Relaxed structures: Co2GeSi

A uniaxial stress strained Co2GeSi along [001]. Positive strain is tensile. Indices refer to the conventional cell of the ordered crystal (P21). On the cubic axes of the simpler crystal in which Si and Ge aren't told apart, [001] is of the type <110>. The atoms and the rest of the lattice relaxed, so that the only stress is the imposed one.

Co2GeSi (P21), relaxed in PBE (VASP):
{"group": "P2_1", "cell": {"a": 6.399, "b": 4.528, "c": 6.433, "beta": 90.2}, "sites": [["Co", "2a", 0.1293, 0.8598, 0.7538], ["Co", "2a", 0.2329, 0.6366, 0.3811], ["Co", "2a", 0.2646, 0.1454, 0.1333], ["Co", "2a", 0.3797, 0.358, 0.7225], ["Ge", "2a", 0.0358, 0.3403, 0.8687], ["Ge", "2a", 0.3759, 0.6592, 0.0332], ["Si", "2a", 0.1271, 0.1589, 0.4664], ["Si", "2a", 0.4679, 0.8418, 0.6184]]}

Co2GeSi (P21), -0.5% uniaxial strain along [001], relaxed in PBE (VASP):
{"group": "P2_1", "cell": {"a": 6.401, "b": 4.536, "c": 6.406, "beta": 90.18}, "sites": [["Co", "2a", 0.133, 0.8547, 0.2649], ["Co", "2a", 0.2456, 0.6402, 0.8707], ["Co", "2a", 0.2773, 0.1424, 0.6208], ["Co", "2a", 0.3813, 0.3635, 0.2328], ["Ge", "2a", 0.0331, 0.3406, 0.376], ["Ge", "2a", 0.1311, 0.1595, 0.9646], ["Si", "2a", 0.3815, 0.6584, 0.532], ["Si", "2a", 0.4664, 0.8408, 0.1269]]}

Co2GeSi (P21), -1% uniaxial strain along [001], relaxed in PBE (VASP):
{"group": "P2_1", "cell": {"a": 6.369, "b": 4.544, "c": 6.414, "beta": 90.17}, "sites": [["Co", "2a", 0.1328, 0.8548, 0.2653], ["Co", "2a", 0.2452, 0.6402, 0.8706], ["Co", "2a", 0.2772, 0.1428, 0.6212], ["Co", "2a", 0.3814, 0.3637, 0.2327], ["Ge", "2a", 0.033, 0.3404, 0.3762], ["Ge", "2a", 0.1309, 0.1592, 0.9649], ["Si", "2a", 0.3813, 0.6586, 0.532], ["Si", "2a", 0.4665, 0.8404, 0.1268]]}

Co2GeSi (P21), -1.5% uniaxial strain along [001], relaxed in PBE (VASP):
{"group": "P2_1", "cell": {"a": 6.337, "b": 4.552, "c": 6.421, "beta": 90.17}, "sites": [["Co", "2a", 0.1325, 0.8549, 0.2657], ["Co", "2a", 0.2447, 0.6401, 0.8705], ["Co", "2a", 0.277, 0.1432, 0.6217], ["Co", "2a", 0.3815, 0.3639, 0.2326], ["Ge", "2a", 0.0329, 0.3401, 0.3763], ["Ge", "2a", 0.1306, 0.159, 0.9653], ["Si", "2a", 0.3812, 0.6587, 0.532], ["Si", "2a", 0.4666, 0.8401, 0.1266]]}

Co2GeSi (P21), -1.5% uniaxial strain along [001], other dimensions held, relaxed in PBE (VASP):
{"group": "P2_1", "cell": {"a": 6.337, "b": 4.528, "c": 6.399, "beta": 90.2}, "sites": [["Co", "2a", 0.1326, 0.8542, 0.2661], ["Co", "2a", 0.2441, 0.6408, 0.8707], ["Co", "2a", 0.2774, 0.1436, 0.6215], ["Co", "2a", 0.3816, 0.363, 0.232], ["Ge", "2a", 0.0328, 0.3405, 0.3762], ["Ge", "2a", 0.1307, 0.1588, 0.9653], ["Si", "2a", 0.3811, 0.6583, 0.5319], ["Si", "2a", 0.4667, 0.8407, 0.1267]]}
